Relaxed structures: BiTe

One point defect at a time was put into BiTe: Te vacancy (site 2 of 3); Bi vacancy (site 3 of 3). The perfect cell has 36 atoms. Its lattice was held, and the atoms relaxed.

A neutral Te vacancy (site 2 of 3) in BiTe (P-3m1), 36-atom cell, relaxed in PBE+D3(BJ) (VASP):
{"group": "P31m", "cell": {"a": 7.668, "c": 23.8}, "sites": [["Bi", "1a", 0, 0, 0.1299], ["Bi", "1a", 0, 0, 0.8755], ["Bi", "2b", "1/3", "2/3", 0.1257], ["Bi", "2b", "1/3", "2/3", 0.8757], ["Bi", "3c", 0, 0.3005, 0.2955], ["Bi", "3c", 0, 0.338, 0.5316], ["Bi", "3c", 0, 0.6665, 0.707], ["Bi", "3c", 0, 0.6699, 0.4602], ["Te", "1a", 0, 0, 0.6352], ["Te", "2b", "1/3", "2/3", 0.3619], ["Te", "2b", "1/3", "2/3", 0.6334], ["Te", "3c", 0, 0.3309, 0.0546], ["Te", "3c", 0, 0.333, 0.7912], ["Te", "3c", 0, 0.6558, 0.2122], ["Te", "3c", 0, 0.6667, 0.9482]]}

A neutral Bi vacancy (site 3 of 3) in BiTe (P-3m1), 36-atom cell, spin-polarized, relaxed in PBE+D3(BJ) (VASP):
{"group": "P31m", "cell": {"a": 7.668, "c": 23.8}, "sites": [["Bi", "1a", 0, 0, 0.2965], ["Bi", "2b", "1/3", "2/3", 0.2934], ["Bi", "2b", "1/3", "2/3", 0.5311], ["Bi", "3c", 0, 0.2848, 0.4698], ["Bi", "3c", 0, 0.3352, 0.7045], ["Bi", "3c", 0, 0.6668, 0.8739], ["Bi", "3c", 0, 0.6674, 0.1253], ["Te", "1a", 0, 0, 0.0528], ["Te", "1a", 0, 0, 0.7894], ["Te", "2b", "1/3", "2/3", 0.0529], ["Te", "2b", "1/3", "2/3", 0.7892], ["Te", "3c", 0, 0.3333, 0.2108], ["Te", "3c", 0, 0.334, 0.9467], ["Te", "3c", 0, 0.662, 0.3685], ["Te", "3c", 0, 0.6676, 0.6314]]}
